W2CrO9 (P4/mmm)

This crystal was modelled from W2MoO9 (P4/mmm; itself made from WO3 by substitution) by replacing Mo by Cr.

How was it computed?
Structure relaxed by PBEsol in the program VASP. Also run on that structure: LAK (VASP). Relaxed separately: the machine-learned potential PET-OMat-S.

Computing times, on virtual CPUs of a shared server
Method | k-points | One run
PBEsol (VASP) | 8×8×3 | 6.7 min on 6 CPUs
LAK (VASP) | 8×8×3 | 30 min on 4 CPUs
PET-OMat-S | n/a | under 1 s on 1 CPU
One run is the wall time to compute the 12-atom cell from scratch, at fixed geometry with those k-points, plus any analysis of its bands, orbitals and charges, which differs between methods.

A machine-learned potential finds that this structure, once disturbed, distorts and gains at least 81 meV per atom. The density of states is a broadened average over interpolated bands, and can be 20% or more from the value at the Fermi level itself. PBEsol often misses the gap of magnetic compounds like this one. The spins were started parallel, and another order may lie lower.

What does the calculation predict?
Property | Method and value
Formation energy (eV/atom) | PBEsol gives −1.859
Spin moment per atom (μB) | PBEsol gives 0.02, LAK gives 0.00
Volume per atom (Å³) | PBEsol gives 13.16, PET-OMat-S gives 14.04
Bulk modulus (GPa) | PET-OMat-S gives 154
Density of states within 0.4 eV of E_F (states/eV per atom) | PBEsol gives 0.34, LAK gives 0.30

It has no band gap in PBEsol, and the states at the Fermi level are mainly O p and Cr d.

What is known of its stability?
At 0 K, PET-OMat-S finds it unstable, with imaginary vibration at the zone centre (down to 235i cm⁻¹).

Where are the atoms?
data_W2CrO9
_symmetry_space_group_name_H-M 'P4/mmm'
_symmetry_Int_Tables_number 123
_cell_length_a 3.76
_cell_length_b 3.76
_cell_length_c 11.171
_cell_angle_alpha 90
_cell_angle_beta 90
_cell_angle_gamma 90
loop_
_atom_site_label
_atom_site_fract_x
_atom_site_fract_y
_atom_site_fract_z
O1 0 0 0.1593
O2 0 0.5 0
O3 0 0 0.5
O4 0 0.5 0.3287
Cr1 0 0 0
W1 0 0 0.3291